Relaxed structures: Ti2Pt2GeSi

Biaxial strain was applied to Ti2Pt2GeSi in the (001) plane. Positive strain is tensile. The atoms and the rest of the lattice relaxed, so that the only stress is the imposed one.

Ti2Pt2GeSi (P-4m2), relaxed in TPSS (VASP):
{"group": "P-4m2", "cell": {"a": 4.175, "c": 5.913}, "sites": [["Ge", "1b", 0.5, 0.5, 0], ["Pt", "2g", 0, 0.5, 0.7425], ["Si", "1d", 0, 0, 0.5], ["Ti", "1a", 0, 0, 0], ["Ti", "1c", 0.5, 0.5, 0.5]]}

Ti2Pt2GeSi (P-4m2), -2.4% biaxial strain in the (001) plane, relaxed in r2SCAN (VASP):
{"group": "P-4m2", "cell": {"a": 4.077, "c": 6.092}, "sites": [["Ge", "1b", 0.5, 0.5, 0], ["Pt", "2g", 0, 0.5, 0.7428], ["Si", "1d", 0, 0, 0.5], ["Ti", "1a", 0, 0, 0], ["Ti", "1c", 0.5, 0.5, 0.5]]}

Ti2Pt2GeSi (P-4m2), -2.4% biaxial strain in the (001) plane, relaxed in PBEsol (Quantum ESPRESSO):
{"group": "P-4m2", "cell": {"a": 4.053, "c": 6.062}, "sites": [["Ge", "1b", 0.5, 0.5, 0], ["Pt", "2g", 0, 0.5, 0.7429], ["Si", "1d", 0, 0, 0.5], ["Ti", "1a", 0, 0, 0], ["Ti", "1c", 0.5, 0.5, 0.5]]}

Ti2Pt2GeSi (P-4m2), -2.4% biaxial strain in the (001) plane, relaxed in TPSS (VASP):
{"group": "P-4m2", "cell": {"a": 4.075, "c": 6.105}, "sites": [["Ge", "1b", 0.5, 0.5, 0], ["Pt", "2g", 0, 0.5, 0.7425], ["Si", "1d", 0, 0, 0.5], ["Ti", "1a", 0, 0, 0], ["Ti", "1c", 0.5, 0.5, 0.5]]}

Ti2Pt2GeSi (P-4m2), -1.2% biaxial strain in the (001) plane, relaxed in r2SCAN (VASP):
{"group": "P-4m2", "cell": {"a": 4.127, "c": 6.001}, "sites": [["Ge", "1b", 0.5, 0.5, 0], ["Pt", "2g", 0, 0.5, 0.7429], ["Si", "1d", 0, 0, 0.5], ["Ti", "1a", 0, 0, 0], ["Ti", "1c", 0.5, 0.5, 0.5]]}

Ti2Pt2GeSi (P-4m2), -1.2% biaxial strain in the (001) plane, relaxed in PBEsol (Quantum ESPRESSO):
{"group": "P-4m2", "cell": {"a": 4.103, "c": 5.969}, "sites": [["Ge", "1b", 0.5, 0.5, 0], ["Pt", "2g", 0, 0.5, 0.7429], ["Si", "1d", 0, 0, 0.5], ["Ti", "1a", 0, 0, 0], ["Ti", "1c", 0.5, 0.5, 0.5]]}

Ti2Pt2GeSi (P-4m2), -1.2% biaxial strain in the (001) plane, relaxed in TPSS (VASP):
{"group": "P-4m2", "cell": {"a": 4.125, "c": 6.006}, "sites": [["Ge", "1b", 0.5, 0.5, 0], ["Pt", "2g", 0, 0.5, 0.7425], ["Si", "1d", 0, 0, 0.5], ["Ti", "1a", 0, 0, 0], ["Ti", "1c", 0.5, 0.5, 0.5]]}

Ti2Pt2GeSi (P-4m2), +1.2% biaxial strain in the (001) plane, relaxed in r2SCAN (VASP):
{"group": "P-4m2", "cell": {"a": 4.227, "c": 5.833}, "sites": [["Ge", "1b", 0.5, 0.5, 0], ["Pt", "2g", 0, 0.5, 0.743], ["Si", "1d", 0, 0, 0.5], ["Ti", "1a", 0, 0, 0], ["Ti", "1c", 0.5, 0.5, 0.5]]}

Ti2Pt2GeSi (P-4m2), +1.2% biaxial strain in the (001) plane, relaxed in PBEsol (Quantum ESPRESSO):
{"group": "P-4m2", "cell": {"a": 4.203, "c": 5.797}, "sites": [["Ge", "1b", 0.5, 0.5, 0], ["Pt", "2g", 0, 0.5, 0.743], ["Si", "1d", 0, 0, 0.5], ["Ti", "1a", 0, 0, 0], ["Ti", "1c", 0.5, 0.5, 0.5]]}

Ti2Pt2GeSi (P-4m2), +1.2% biaxial strain in the (001) plane, relaxed in TPSS (VASP):
{"group": "P-4m2", "cell": {"a": 4.225, "c": 5.825}, "sites": [["Ge", "1b", 0.5, 0.5, 0], ["Pt", "2g", 0, 0.5, 0.7425], ["Si", "1d", 0, 0, 0.5], ["Ti", "1a", 0, 0, 0], ["Ti", "1c", 0.5, 0.5, 0.5]]}

Ti2Pt2GeSi (P-4m2), +2.4% biaxial strain in the (001) plane, relaxed in r2SCAN (VASP):
{"group": "P-4m2", "cell": {"a": 4.277, "c": 5.756}, "sites": [["Ge", "1b", 0.5, 0.5, 0], ["Pt", "2g", 0, 0.5, 0.743], ["Si", "1d", 0, 0, 0.5], ["Ti", "1a", 0, 0, 0], ["Ti", "1c", 0.5, 0.5, 0.5]]}

Ti2Pt2GeSi (P-4m2), +2.4% biaxial strain in the (001) plane, relaxed in PBEsol (Quantum ESPRESSO):
{"group": "P-4m2", "cell": {"a": 4.252, "c": 5.718}, "sites": [["Ge", "1b", 0.5, 0.5, 0], ["Pt", "2g", 0, 0.5, 0.743], ["Si", "1d", 0, 0, 0.5], ["Ti", "1a", 0, 0, 0], ["Ti", "1c", 0.5, 0.5, 0.5]]}

Ti2Pt2GeSi (P-4m2), +2.4% biaxial strain in the (001) plane, relaxed in TPSS (VASP):
{"group": "P-4m2", "cell": {"a": 4.275, "c": 5.743}, "sites": [["Ge", "1b", 0.5, 0.5, 0], ["Pt", "2g", 0, 0.5, 0.7425], ["Si", "1d", 0, 0, 0.5], ["Ti", "1a", 0, 0, 0], ["Ti", "1c", 0.5, 0.5, 0.5]]}

Ti2Pt2GeSi (P-4m2), +2.4% biaxial strain in the (001) plane, other dimensions held, relaxed in r2SCAN (VASP):
{"group": "P-4m2", "cell": {"a": 4.277, "c": 5.915}, "sites": [["Ge", "1b", 0.5, 0.5, 0], ["Pt", "2g", 0, 0.5, 0.7428], ["Si", "1d", 0, 0, 0.5], ["Ti", "1a", 0, 0, 0], ["Ti", "1c", 0.5, 0.5, 0.5]]}

Ti2Pt2GeSi (P-4m2), +2.4% biaxial strain in the (001) plane, other dimensions held, relaxed in PBEsol (Quantum ESPRESSO):
{"group": "P-4m2", "cell": {"a": 4.252, "c": 5.88}, "sites": [["Ge", "1b", 0.5, 0.5, 0], ["Pt", "2g", 0, 0.5, 0.7428], ["Si", "1d", 0, 0, 0.5], ["Ti", "1a", 0, 0, 0], ["Ti", "1c", 0.5, 0.5, 0.5]]}

Ti2Pt2GeSi (P-4m2), +2.4% biaxial strain in the (001) plane, other dimensions held, relaxed in TPSS (VASP):
{"group": "P-4m2", "cell": {"a": 4.275, "c": 5.913}, "sites": [["Ge", "1b", 0.5, 0.5, 0], ["Pt", "2g", 0, 0.5, 0.7423], ["Si", "1d", 0, 0, 0.5], ["Ti", "1a", 0, 0, 0], ["Ti", "1c", 0.5, 0.5, 0.5]]}
